Relaxed structures: Ru2RhCoAl4

In Ru2RhCoAl4, one Ru atom in 8 (8-fold site) was replaced by Fe, Ni or Cu. All runs used one cell of 32 atoms, in which the atoms and the lattice relaxed.

Ru2RhCoAl4 (R3m), relaxed in r2SCAN:
{"group": "R3m", "cell": {"a": 4.165, "c": 20.428}, "sites": [["Al", "3a", 0, 0, 0.0013], ["Al", "3a", 0, 0, 0.2499], ["Al", "3a", 0, 0, 0.4981], ["Al", "3a", 0, 0, 0.7502], ["Co", "3a", 0, 0, 0.3739], ["Rh", "3a", 0, 0, 0.6277], ["Ru", "3a", 0, 0, 0.1226], ["Ru", "3a", 0, 0, 0.8764]]}

Ru2RhCoAl4 (R3m), relaxed in HSE06:
{"group": "R3m", "cell": {"a": 4.151, "c": 20.371}, "sites": [["Al", "3a", 0, 0, 0.0013], ["Al", "3a", 0, 0, 0.2492], ["Al", "3a", 0, 0, 0.4982], ["Al", "3a", 0, 0, 0.7507], ["Co", "3a", 0, 0, 0.3738], ["Rh", "3a", 0, 0, 0.6281], ["Ru", "3a", 0, 0, 0.1221], ["Ru", "3a", 0, 0, 0.8765]]}

Fe substituting for Ru (8-fold site) in Ru2RhCoAl4 (R3m), 1 in 8, spin-polarized, relaxed in r2SCAN (doubtful):
{"group": "R3m", "cell": {"a": 8.344, "c": 20.361}, "sites": [["Al", "3a", 0, 0, 0.2515], ["Al", "3a", 0, 0, 0.5017], ["Al", "3a", 0, 0, 0.7506], ["Al", "3a", 0, 0, 0.9988], ["Al", "9b", 0.0003, 0.5001, 0.2498], ["Al", "9b", 0.0004, 0.5002, 0.998], ["Al", "9b", 0.0088, 0.5044, 0.5026], ["Al", "9b", 0.1701, 0.3403, 0.0821], ["Co", "3a", 0, 0, 0.6257], ["Co", "9b", 0.0005, 0.5003, 0.6261], ["Fe", "3a", 0, 0, 0.1267], ["Rh", "3a", 0, 0, 0.3723], ["Rh", "9b", 0.1694, 0.3387, 0.7075], ["Ru", "3a", 0, 0, 0.8782], ["Ru", "9b", 0.0071, 0.5036, 0.875], ["Ru", "9b", 0.1667, 0.3334, 0.4568]]}

Fe substituting for Ru (8-fold site) in Ru2RhCoAl4 (R3m), 1 in 8, spin-polarized, relaxed in PBEsol:
{"group": "R3m", "cell": {"a": 8.3, "c": 20.331}, "sites": [["Al", "3a", 0, 0, 0.2501], ["Al", "3a", 0, 0, 0.5019], ["Al", "3a", 0, 0, 0.75], ["Al", "3a", 0, 0, 0.9992], ["Al", "9b", 0.0004, 0.5002, 0.9985], ["Al", "9b", 0.0017, 0.5009, 0.7499], ["Al", "9b", 0.1667, 0.3333, 0.5833], ["Al", "9b", 0.1668, 0.3337, 0.8349], ["Co", "3a", 0, 0, 0.6259], ["Co", "9b", 0.0001, 0.5, 0.626], ["Fe", "3a", 0, 0, 0.1248], ["Rh", "3a", 0, 0, 0.3728], ["Rh", "9b", 0.168, 0.3361, 0.7068], ["Ru", "3a", 0, 0, 0.8772], ["Ru", "9b", 0.0002, 0.5001, 0.1237], ["Ru", "9b", 0.0032, 0.5016, 0.8762]]}

Ni substituting for Ru (8-fold site) in Ru2RhCoAl4 (R3m), 1 in 8, relaxed in r2SCAN:
{"group": "R3m", "cell": {"a": 8.311, "c": 20.374}, "sites": [["Al", "3a", 0, 0, 0.0017], ["Al", "3a", 0, 0, 0.2505], ["Al", "3a", 0, 0, 0.4982], ["Al", "3a", 0, 0, 0.7512], ["Al", "9b", 0.0012, 0.5006, 0.4985], ["Al", "9b", 0.0029, 0.5015, 0.0021], ["Al", "9b", 0.167, 0.334, 0.083], ["Al", "9b", 0.1673, 0.3346, 0.583], ["Co", "3a", 0, 0, 0.1259], ["Co", "9b", 0.0003, 0.5002, 0.1262], ["Ni", "3a", 0, 0, 0.6248], ["Rh", "3a", 0, 0, 0.8727], ["Rh", "9b", 0.1688, 0.3377, 0.2068], ["Ru", "3a", 0, 0, 0.3774], ["Ru", "9b", 0.0048, 0.5024, 0.3762], ["Ru", "9b", 0.1667, 0.3334, 0.9568]]}

Ni substituting for Ru (8-fold site) in Ru2RhCoAl4 (R3m), 1 in 8, relaxed in PBEsol:
{"group": "R3m", "cell": {"a": 8.298, "c": 20.334}, "sites": [["Al", "3a", 0, 0, 0.2488], ["Al", "3a", 0, 0, 0.5018], ["Al", "3a", 0, 0, 0.7499], ["Al", "3a", 0, 0, 0.9982], ["Al", "9b", 0.0005, 0.5003, 0.2501], ["Al", "9b", 0.0009, 0.5004, 0.7504], ["Al", "9b", 0.1671, 0.3343, 0.8349], ["Al", "9b", 0.1678, 0.3356, 0.3313], ["Co", "3a", 0, 0, 0.8741], ["Co", "9b", 0.1668, 0.3336, 0.2072], ["Ni", "3a", 0, 0, 0.3752], ["Rh", "3a", 0, 0, 0.127], ["Rh", "9b", 0.0041, 0.5021, 0.1263], ["Ru", "3a", 0, 0, 0.6229], ["Ru", "9b", 0, 0.5, 0.3764], ["Ru", "9b", 0.169, 0.3379, 0.9573]]}

Ni substituting for Ru (8-fold site) in Ru2RhCoAl4 (R3m), 1 in 8, relaxed in HSE06:
{"group": "R3m", "cell": {"a": 8.283, "c": 20.32}, "sites": [["Al", "3a", 0, 0, 0.0014], ["Al", "3a", 0, 0, 0.2512], ["Al", "3a", 0, 0, 0.4979], ["Al", "3a", 0, 0, 0.7512], ["Al", "9b", 0.0013, 0.5007, 0.4986], ["Al", "9b", 0.0042, 0.5021, 0.0022], ["Al", "9b", 0.1671, 0.3342, 0.0825], ["Al", "9b", 0.1679, 0.3358, 0.5834], ["Co", "3a", 0, 0, 0.1258], ["Co", "9b", 0.0004, 0.5002, 0.1263], ["Ni", "3a", 0, 0, 0.6247], ["Rh", "3a", 0, 0, 0.8723], ["Rh", "9b", 0.1689, 0.3379, 0.2064], ["Ru", "3a", 0, 0, 0.3777], ["Ru", "9b", 0.0049, 0.5025, 0.3765], ["Ru", "9b", 0.1667, 0.3335, 0.9567]]}

Cu substituting for Ru (8-fold site) in Ru2RhCoAl4 (R3m), 1 in 8, spin-polarized, relaxed in r2SCAN:
{"group": "R3m", "cell": {"a": 8.33, "c": 20.426}, "sites": [["Al", "3a", 0, 0, 0.2471], ["Al", "3a", 0, 0, 0.5031], ["Al", "3a", 0, 0, 0.7492], ["Al", "3a", 0, 0, 0.9983], ["Al", "9b", 0.0004, 0.5002, 0.2505], ["Al", "9b", 0.0054, 0.5027, 0.7509], ["Al", "9b", 0.1674, 0.3348, 0.835], ["Al", "9b", 0.1702, 0.3404, 0.3307], ["Co", "3a", 0, 0, 0.8743], ["Co", "9b", 0.1669, 0.3339, 0.2071], ["Cu", "3a", 0, 0, 0.3742], ["Rh", "3a", 0, 0, 0.1271], ["Rh", "9b", 0.0058, 0.5029, 0.1263], ["Ru", "3a", 0, 0, 0.6226], ["Ru", "9b", 0.0003, 0.5001, 0.3766], ["Ru", "9b", 0.17, 0.34, 0.9576]]}

Cu substituting for Ru (8-fold site) in Ru2RhCoAl4 (R3m), 1 in 8, spin-polarized, relaxed in PBEsol:
{"group": "R3m", "cell": {"a": 8.31, "c": 20.374}, "sites": [["Al", "3a", 0, 0, 0.247], ["Al", "3a", 0, 0, 0.5031], ["Al", "3a", 0, 0, 0.7501], ["Al", "3a", 0, 0, 0.9979], ["Al", "9b", 0.005, 0.5025, 0.7511], ["Al", "9b", 0.1667, 0.3335, 0.8351], ["Al", "9b", 0.1669, 0.3337, 0.5835], ["Al", "9b", 0.1699, 0.3398, 0.3307], ["Co", "3a", 0, 0, 0.8743], ["Co", "9b", 0.1669, 0.3338, 0.2072], ["Cu", "3a", 0, 0, 0.3742], ["Rh", "3a", 0, 0, 0.1268], ["Rh", "9b", 0.0053, 0.5027, 0.1261], ["Ru", "3a", 0, 0, 0.6229], ["Ru", "9b", 0.0002, 0.5001, 0.3765], ["Ru", "9b", 0.1698, 0.3397, 0.9577]]}

Cu substituting for Ru (8-fold site) in Ru2RhCoAl4 (R3m), 1 in 8, spin-polarized, relaxed in HSE06 (doubtful):
{"group": "R3m", "cell": {"a": 8.343, "c": 20.471}, "sites": [["Al", "3a", 0, 0, 0.2529], ["Al", "3a", 0, 0, 0.5007], ["Al", "3a", 0, 0, 0.7522], ["Al", "3a", 0, 0, 0.9968], ["Al", "9b", 0.0018, 0.5009, 0.999], ["Al", "9b", 0.0092, 0.5046, 0.502], ["Al", "9b", 0.167, 0.334, 0.5817], ["Al", "9b", 0.1704, 0.3408, 0.0834], ["Co", "3a", 0, 0, 0.6254], ["Co", "9b", 0.001, 0.5005, 0.6264], ["Cu", "3a", 0, 0, 0.1259], ["Rh", "3a", 0, 0, 0.3729], ["Rh", "9b", 0.1697, 0.3395, 0.707], ["Ru", "3a", 0, 0, 0.8774], ["Ru", "9b", 0.0075, 0.5038, 0.8758], ["Ru", "9b", 0.1668, 0.3337, 0.4566]]}
